Crystal record: P8Se3S (Cm)

This crystal was derived from P2Se (P21/m) by replacing 25% of the Se by S in an ordered pattern.

We optimised the atoms and lattice with plane-wave r2SCAN+D3(BJ) in our DFT code, keeping the symmetry. We then ran the hybrid HSE06+D3(BJ) (VASP) on the result. For comparison we relaxed it with rVV10 (our DFT code).

Computing times, on virtual CPUs of a shared AMD EPYC server
Method | k-points | One run
r2SCAN+D3(BJ) (our DFT code) | 4×4×4 | 87 s on 1 CPU
rVV10 (our DFT code) | 4×4×4 | 47 s on 1 CPU
r2SCAN+rVV10 (our DFT code) | 4×4×4 | 46 s on 1 CPU
M08-HX (VASP) | 3×3×2 | not given
HSE06+D3(BJ) (VASP) | 3×3×2 | not given
One run is the wall time to compute the 12-atom cell from scratch, at fixed geometry with those k-points, plus any analysis of its bands, orbitals and charges, which differs between methods.

The formation energy's elemental references include orthorhombic P and the S8 molecule.

data_P8Se3S
_symmetry_space_group_name_H-M 'Cm'
_symmetry_Int_Tables_number 8
_cell_length_a 10.532
_cell_length_b 6.693
_cell_length_c 7.656
_cell_angle_alpha 90
_cell_angle_beta 113.12
_cell_angle_gamma 90
loop_
_atom_site_label
_atom_site_fract_x
_atom_site_fract_y
_atom_site_fract_z
P1 0.5899 0 0.8967
P2 0.0875 0 0.8955
P3 0.1625 0.2492 0.1085
P4 0.8671 0 0.867
P5 0.3683 0 0.868
P6 0.3835 0.2445 0.136
S1 0.4528 0 0.3375
Se1 0.9598 0 0.3605
Se2 0.2913 0.2497 0.6429

Property | r2SCAN+D3(BJ) | HSE06+D3(BJ) | rVV10
Band gap (eV) | 0.38 | 0.71 | 0.00
Formation energy (eV/atom) | −0.039 | n/a | −0.007
Volume per atom (Å³) | 20.68 | n/a | 22.05
Bulk modulus (GPa) | n/a | n/a | 28
Harmonic-mean electron mass (m_e) | 0.234 | n/a | n/a

In r2SCAN+D3(BJ) the gap is indirect; the valence edge is mainly Se p and P p; the conduction edge is mainly P p and Se p. M08-HX typically makes a semiconductor's gap 2.1 eV too wide. The hybrid M08-HX in the program VASP disagrees on the band gap, giving 2.34 eV.

At 0 K, r2SCAN+D3(BJ) finds no imaginary vibration at the zone centre.